Ti4CN3 (P4/mmm)

The starting structure is that of TiN (Fm-3m), with 1/4 of the N replaced by C in one ordered arrangement.

We optimised the atoms and lattice with plane-wave PBE in ABINIT, keeping the symmetry. For comparison we relaxed it with the machine-learned potential PET-OMAD-S.

Computing times, on virtual CPUs of a shared server
Method | k-points | One run
PBE (ABINIT) | 13×13×5 | 3.9 min on 12 CPUs
PET-OMAD-S | n/a | under 1 s on 1 CPU
One run is the wall time to compute the 8-atom cell from scratch, at fixed geometry with those k-points, plus any analysis of its bands, orbitals and charges, which differs between methods.

The density of states is a broadened average over interpolated bands, and can be 20% or more from the value at the Fermi level itself. The formation energy's elemental references include diamond-cubic C. The k-mesh alone can make changes of about 3% in the density of states, so its trend here is hardly resolved.

data_Ti4CN3
_symmetry_space_group_name_H-M 'P4/mmm'
_symmetry_Int_Tables_number 123
_cell_length_a 3.018
_cell_length_b 3.018
_cell_length_c 8.546
_cell_angle_alpha 90
_cell_angle_beta 90
_cell_angle_gamma 90
loop_
_atom_site_label
_atom_site_fract_x
_atom_site_fract_y
_atom_site_fract_z
C1 0 0 0.5
N1 0 0 0
N2 0.5 0.5 0.248
Ti1 0 0 0.2526
Ti2 0.5 0.5 0
Ti3 0.5 0.5 0.5

Property | Method and value
Formation energy (eV/atom) | PBE gives −1.556, PET-OMAD-S gives −1.735
Volume per atom (Å³) | PBE gives 9.73, PET-OMAD-S gives 9.42
Bulk modulus (GPa) | PET-OMAD-S gives 271
Density of states at E_F (states/eV per atom) | PBE gives 0.40

It has no band gap in PBE, and the states at the Fermi level are mainly Ti d.

At 0 K, PET-OMAD-S finds no imaginary vibration in a supercell of 32 atoms.